Tetragonal CuC4N6 from first principles

CuC4N6 was built from MnC4N6 (P42/mnm) by replacing Mn by Cu. Relaxed with PBEsol (GPAW) in place of PBEsol (VASP), this cell has proportions that differ by 2%, so its geometry is uncertain.

PBEsol: plane-wave DFT (VASP), gave the structure
HSE06: hybrid DFT (VASP), at the PBEsol geometry

Computing times, on virtual CPUs of a shared Intel Xeon server
Method | k-points | One run
PBEsol (VASP) | 3×3×3 | not given
r2SCAN (VASP) | 3×3×3 | not given
SCAN+rVV10 (VASP) | 3×3×3 | not given
DD-RSH-CAM (VASP) | 2×2×2 | not given
HSE06 (VASP) | 2×2×2 | not given
PBEsol+DMFT (w2dynamics) | 6×6×6 | 21 min on 8 CPUs
One run is the wall time to compute the 22-atom cell from scratch, at fixed geometry with those k-points, plus any analysis of its bands, orbitals and charges, which differs between methods. One run of DD-RSH-CAM (VASP) leaves out the run for its permittivity. DMFT's k-points and times are for primitive cells, which can have fewer atoms, and one run covers its bands and all the iterations of its loop.

The formation energy's elemental references include diamond-cubic C. Bulk CuC4N6 was computed with parallel spins. At its relaxed geometry under PBEsol, one antiparallel start ends within 15 meV per magnetic atom, so the true order is left open.

The crystal is tetragonal (P42/mnm). Its primitive cell in extended XYZ format, in Å:
22
Lattice="6.9838 0 0 0 6.9838 0 0 0 7.2609" pbc="T T T"
C 2.242 2.242 1.144
C 4.742 4.742 6.117
C 1.25 5.733 4.774
C 5.733 1.25 2.487
C 4.742 4.742 1.144
C 2.242 2.242 6.117
C 5.733 1.25 4.774
C 1.25 5.733 2.487
N 1.821 1.821 0
N 5.162 5.162 0
N 1.671 5.313 3.63
N 5.313 1.671 3.63
N 2.548 2.548 2.236
N 4.436 4.436 5.025
N 0.944 6.039 5.866
N 6.039 0.944 1.394
N 4.436 4.436 2.236
N 2.548 2.548 5.025
N 6.039 0.944 5.866
N 0.944 6.039 1.394
Cu 0 0 0
Cu 3.492 3.492 3.63

At 0 K, PBEsol finds it unstable, with imaginary vibration at the zone centre (down to 42i cm⁻¹). In PBEsol it is unstable against its elements.

Method | Band gap (eV) | Formation energy (eV/atom) | Spin moment per atom (μB) | Volume per atom (Å³)
PBEsol | 0.87 | 0.408 | 0.09 | 16.10
HSE06 | 3.64 | n/a | 0.09 | n/a

In PBEsol the valence edge is mainly N p; the conduction edge is mainly Cu d. In GPAW, PBEsol gives a volume per atom of 15.66 Å³. The hybrid DD-RSH-CAM in the program VASP disagrees on the band gap, giving 7.25 eV. Dynamical mean-field theory (PBEsol+DMFT in w2dynamics; U = 9.4 eV and J = 0.98 eV on Cu d; a static U of 6 eV on N p) describes the paramagnet at 600 K. Such results depend on U and J, and a gap is typically 0.6 eV off. The paramagnet is an insulator, whose states are 17% Cu d just below the gap and 69% just above. It has a gap of about 2.2 eV and unscreened d moments of up to 0.7 μB.